Relaxed structures: HfGe

Films of HfGe were cut with (001), (010), (100) or (110) faces. Each has the bulk's composition, and bare surfaces. The in-plane lattice was held at the bulk's, and all atoms relaxed.

HfGe (Cmcm), relaxed in r2SCAN:
{"group": "Cmcm", "cell": {"a": 3.754, "b": 10.028, "c": 3.85}, "sites": [["Ge", "4c", 0, 0.4103, 0.75], ["Hf", "4c", 0, 0.1425, 0.75]]}

HfGe (Cmcm), relaxed in PBEsol:
{"group": "Cmcm", "cell": {"a": 3.717, "b": 9.973, "c": 3.835}, "sites": [["Ge", "4c", 0, 0.4112, 0.75], ["Hf", "4c", 0, 0.1432, 0.75]]}

The (001) surface of HfGe (Cmcm), 9.6 Å film, relaxed in r2SCAN:
10
Lattice="5.3539 -0.0052 0 -1.3122 3.5165 0 0 0 20.674" pbc="T T F"
Ge 0.018 2.01 6.328
Hf 2.717 3.017 6.691
Hf 1.369 0.511 8.339
Ge 3.922 1.463 8.451
Ge 0.24 2.093 10.337
Hf 2.75 3.029 10.337
Ge 3.922 1.463 12.223
Hf 1.369 0.511 12.335
Hf 2.717 3.017 13.983
Ge 0.018 2.01 14.346

The (001) surface of HfGe (Cmcm), 9.6 Å film, relaxed in PBEsol:
10
Lattice="5.3216 0.0023 0 -1.2993 3.4821 0 0 0 20.674" pbc="T T F"
Ge 0.02 1.991 6.339
Hf 2.682 2.984 6.702
Hf 1.37 0.511 8.35
Ge 3.916 1.461 8.455
Ge 0.244 2.074 10.337
Hf 2.735 3.004 10.337
Ge 3.916 1.461 12.219
Hf 1.37 0.511 12.324
Hf 2.682 2.984 13.972
Ge 0.02 1.991 14.335

The (010) surface of HfGe (Cmcm), 10.0 Å film, relaxed in r2SCAN:
8
Lattice="3.8499 0 0 0 3.7533 0 0 0 20.8315" pbc="T T F"
Ge 2.887 0 6.444
Hf 0.962 1.877 6.698
Ge 0.962 0 8.829
Hf 2.887 1.877 9.256
Hf 0.962 0 11.576
Ge 2.887 1.877 12.002
Hf 2.887 0 14.134
Ge 0.962 1.877 14.388

The (010) surface of HfGe (Cmcm), 10.0 Å film, relaxed in PBEsol:
8
Lattice="3.8345 0 0 0 3.7166 0 0 0 20.8315" pbc="T T F"
Ge 2.876 0 6.506
Hf 0.959 1.858 6.727
Ge 0.959 0 8.825
Hf 2.876 1.858 9.279
Hf 0.959 0 11.553
Ge 2.876 1.858 12.006
Hf 2.876 0 14.104
Ge 0.959 1.858 14.326

The (100) surface of HfGe (Cmcm), 9.3 Å film, relaxed in r2SCAN:
20
Lattice="3.8499 0 0 0 10.0285 0 0 0 20.4356" pbc="T T F"
Ge 2.887 0.892 6.239
Ge 0.962 9.137 6.239
Hf 2.887 3.618 6.56
Hf 0.962 6.41 6.56
Hf 0.962 1.362 8.297
Ge 0.962 4.058 8.335
Ge 2.887 5.97 8.335
Hf 2.887 8.667 8.297
Ge 2.887 0.93 10.218
Hf 2.887 3.645 10.218
Hf 0.962 6.383 10.218
Ge 0.962 9.098 10.218
Hf 0.962 1.362 12.139
Ge 0.962 4.058 12.101
Ge 2.887 5.97 12.101
Hf 2.887 8.667 12.139
Hf 2.887 3.618 13.876
Hf 0.962 6.41 13.876
Ge 2.887 0.892 14.196
Ge 0.962 9.137 14.196

The (100) surface of HfGe (Cmcm), 9.3 Å film, relaxed in PBEsol:
20
Lattice="3.8345 0 0 0 9.9732 0 0 0 20.4356" pbc="T T F"
Ge 2.876 0.887 6.274
Ge 0.959 9.086 6.274
Hf 2.876 3.596 6.591
Hf 0.959 6.377 6.591
Hf 0.959 1.367 8.312
Hf 2.876 8.606 8.312
Ge 0.959 4.052 8.356
Ge 2.876 5.921 8.356
Ge 2.876 0.914 10.218
Hf 2.876 3.613 10.218
Hf 0.959 6.361 10.218
Ge 0.959 9.059 10.218
Hf 0.959 1.367 12.124
Ge 0.959 4.052 12.08
Ge 2.876 5.921 12.08
Hf 2.876 8.606 12.124
Hf 2.876 3.596 13.844
Hf 0.959 6.377 13.844
Ge 2.876 0.887 14.162
Ge 0.959 9.086 14.162

The (110) surface of HfGe (Cmcm), 10.4 Å film, relaxed in r2SCAN:
12
Lattice="3.8499 0 0 0 5.3539 0 0 0 22.4533" pbc="T T F"
Hf 2.887 4.165 6.798
Ge 2.887 1.531 6.887
Ge 0.962 0.155 8.103
Hf 0.962 2.846 8.821
Hf 2.887 5.339 10.064
Ge 2.887 2.738 10.733
Ge 0.962 1.188 11.72
Hf 0.962 3.942 12.389
Hf 2.887 1.08 13.633
Ge 2.887 3.771 14.35
Ge 0.962 2.395 15.567
Hf 0.962 5.115 15.655

The (110) surface of HfGe (Cmcm), 10.4 Å film, relaxed in PBEsol:
12
Lattice="3.8345 0 0 0 5.3216 0 0 0 22.4533" pbc="T T F"
Hf 2.876 3.968 6.87
Ge 2.876 1.373 7.068
Ge 0.959 5.291 8.107
Hf 0.959 2.684 8.93
Hf 2.876 5.302 10.011
Ge 2.876 2.752 10.842
Ge 0.959 1.15 11.612
Hf 0.959 3.922 12.442
Hf 2.876 1.219 13.523
Ge 2.876 3.933 14.346
Ge 0.959 2.529 15.386
Hf 0.959 5.256 15.583
